Relaxed structures: Hg5S4Te

In Hg5S4Te, one Te atom in 5 was replaced by P or Bi. All runs used one cell of 50 atoms, in which the atoms and the lattice relaxed.

Hg5S4Te (I-4m2), relaxed in PBEsol (VASP):
{"group": "I-4m2", "cell": {"a": 4.261, "c": 29.962}, "sites": [["Hg", "2b", 0, 0, 0.5], ["Hg", "4e", 0, 0, 0.0947], ["Hg", "4e", 0, 0, 0.3098], ["S", "4f", 0, 0.5, 0.0474], ["S", "4f", 0, 0.5, 0.6424], ["Te", "2c", 0, 0.5, 0.25]]}

P substituting for Te in Hg5S4Te (I-4m2), 1 in 5, spin-polarized, relaxed in PBEsol (VASP):
{"group": "I-4", "cell": {"a": 9.431, "c": 30.105}, "sites": [["Hg", "2b", 0, 0, 0.5], ["Hg", "4e", 0, 0, 0.0967], ["Hg", "4e", 0, 0, 0.3104], ["Hg", "8g", 0.0893, 0.6782, 0.8027], ["Hg", "8g", 0.0998, 0.6996, 0.0003], ["Hg", "8g", 0.1004, 0.6997, 0.5958], ["Hg", "8g", 0.1019, 0.6997, 0.1892], ["Hg", "8g", 0.1038, 0.7036, 0.4046], ["P", "2d", 0, 0.5, 0.75], ["S", "4f", 0, 0.5, 0.1422], ["S", "4f", 0, 0.5, 0.5477], ["S", "8g", 0.0949, 0.2032, 0.8554], ["S", "8g", 0.0997, 0.1996, 0.4518], ["S", "8g", 0.0998, 0.1984, 0.0479], ["S", "8g", 0.1008, 0.2053, 0.6447], ["Te", "8g", 0.1005, 0.2003, 0.2496]]}

Bi substituting for Te in Hg5S4Te (I-4m2), 1 in 5, spin-polarized, relaxed in PBEsol (VASP):
{"group": "I-4", "cell": {"a": 9.461, "c": 30.454}, "sites": [["Bi", "2d", 0, 0.5, 0.75], ["Hg", "2b", 0, 0, 0.5], ["Hg", "4e", 0, 0, 0.0923], ["Hg", "4e", 0, 0, 0.309], ["Hg", "8g", 0.095, 0.7023, 0.1912], ["Hg", "8g", 0.0955, 0.6939, 0.8131], ["Hg", "8g", 0.0979, 0.6978, 0.4056], ["Hg", "8g", 0.0992, 0.6977, 0.9989], ["Hg", "8g", 0.1018, 0.7034, 0.595], ["S", "4f", 0, 0.5, 0.1432], ["S", "4f", 0, 0.5, 0.549], ["S", "8g", 0.0998, 0.2011, 0.4532], ["S", "8g", 0.1, 0.2023, 0.0467], ["S", "8g", 0.1003, 0.1962, 0.6416], ["S", "8g", 0.1024, 0.1952, 0.8587], ["Te", "8g", 0.1087, 0.1984, 0.25]]}
